Relaxed structures: CdSO4

Films of CdSO4 with (100) faces were cut to different thicknesses. Each has the bulk's composition, and bare surfaces. The in-plane lattice was held at the bulk's, and all atoms relaxed.

The (100) surface of CdSO4 (Pmn21), 6.5 Å film, relaxed in PBEsol:
12
Lattice="4.7366 0 0 0 4.7682 0 0 0 18.6292" pbc="T T F"
O 0.799 2.033 6.506
O 2.984 1.53 7.507
O 1.29 4.619 7.548
S 1.509 1.324 7.581
Cd 4.15 3.393 7.783
O 0.986 1.903 8.889
O 3.751 4.287 9.74
Cd 0.587 1.009 10.846
S 3.228 3.708 11.048
O 3.447 2.235 11.081
O 1.753 3.914 11.122
O 3.937 4.418 12.123

The (100) surface of CdSO4 (Pmn21), 9.8 Å film, relaxed in PBEsol:
18
Lattice="4.7366 0 0 0 4.7682 0 0 0 21.8885" pbc="T T F"
O 0.825 2.026 6.503
O 3.003 1.561 7.54
O 1.345 4.615 7.534
S 1.531 1.326 7.588
Cd 4.2 3.411 7.774
O 0.967 1.877 8.887
O 3.817 4.317 9.758
Cd 0.696 1.133 10.944
O 3.38 2.198 10.944
S 3.169 3.664 10.944
O 1.71 3.914 10.944
O 3.817 4.317 12.131
O 0.967 1.877 13.002
Cd 4.2 3.411 14.115
S 1.531 1.326 14.3
O 3.003 1.561 14.349
O 1.345 4.615 14.354
O 0.825 2.026 15.386

The (100) surface of CdSO4 (Pmn21), 13.0 Å film, relaxed in PBEsol:
24
Lattice="4.7366 0 0 0 4.7682 0 0 0 25.1479" pbc="T T F"
O 0.799 2.033 6.502
O 2.976 1.566 7.538
O 1.317 4.622 7.535
S 1.504 1.333 7.588
Cd 4.171 3.417 7.771
O 0.942 1.886 8.886
O 3.804 4.311 9.761
Cd 0.649 1.133 10.937
O 3.339 2.19 10.932
S 3.154 3.661 10.951
O 1.7 3.934 10.962
O 3.828 4.288 12.133
O 0.908 1.904 13.015
S 1.582 1.277 14.197
O 3.036 1.55 14.186
Cd 4.088 3.517 14.211
O 1.398 4.574 14.216
O 0.933 1.927 15.387
O 3.795 4.27 16.262
Cd 0.565 1.033 17.377
O 3.42 2.238 17.613
S 3.232 3.717 17.56
O 1.76 3.95 17.609
O 3.937 4.417 18.646
